Relaxed structures: Bi2FeNiO6

A uniaxial stress strained Bi2FeNiO6 along [0001]. Positive strain is tensile. The atoms and the rest of the lattice relaxed, so that the only stress is the imposed one.

Bi2FeNiO6 (R3), +0.75% uniaxial strain along [0001], spin-polarized, relaxed in PBEsol (VASP):
{"group": "R3", "cell": {"a": 5.446, "c": 13.267}, "sites": [["Bi", "3a", 0, 0, 0.49], ["Bi", "3a", 0, 0, 0.9882], ["Fe", "3a", 0, 0, 0.2151], ["Ni", "3a", 0, 0, 0.7195], ["O", "9b", 0.1019, 0.3358, 0.2888], ["O", "9b", 0.11, 0.7511, 0.7916]]}

Bi2FeNiO6 (R3), +1.5% uniaxial strain along [0001], spin-polarized, relaxed in PBEsol (VASP):
{"group": "R3", "cell": {"a": 5.437, "c": 13.366}, "sites": [["Bi", "3a", 0, 0, 0.0107], ["Bi", "3a", 0, 0, 0.5091], ["Fe", "3a", 0, 0, 0.7851], ["Ni", "3a", 0, 0, 0.2808], ["O", "9b", 0.0027, 0.436, 0.045], ["O", "9b", 0.0252, 0.5813, 0.5418]]}

Bi2FeNiO6 (R3), +2.25% uniaxial strain along [0001], spin-polarized, relaxed in PBEsol (VASP):
{"group": "R3", "cell": {"a": 5.428, "c": 13.465}, "sites": [["Bi", "3a", 0, 0, 0.0097], ["Bi", "3a", 0, 0, 0.5082], ["Fe", "3a", 0, 0, 0.7854], ["Ni", "3a", 0, 0, 0.281], ["O", "9b", 0.0028, 0.4367, 0.0454], ["O", "9b", 0.0248, 0.5804, 0.5419]]}

Bi2FeNiO6 (R3), +2.25% uniaxial strain along [0001], other dimensions held, spin-polarized, relaxed in PBEsol (VASP):
{"group": "R3", "cell": {"a": 5.455, "c": 13.465}, "sites": [["Bi", "3a", 0, 0, 0.4925], ["Bi", "3a", 0, 0, 0.9908], ["Fe", "3a", 0, 0, 0.2146], ["Ni", "3a", 0, 0, 0.7193], ["O", "9b", 0.1025, 0.3359, 0.2877], ["O", "9b", 0.1107, 0.7516, 0.7912]]}
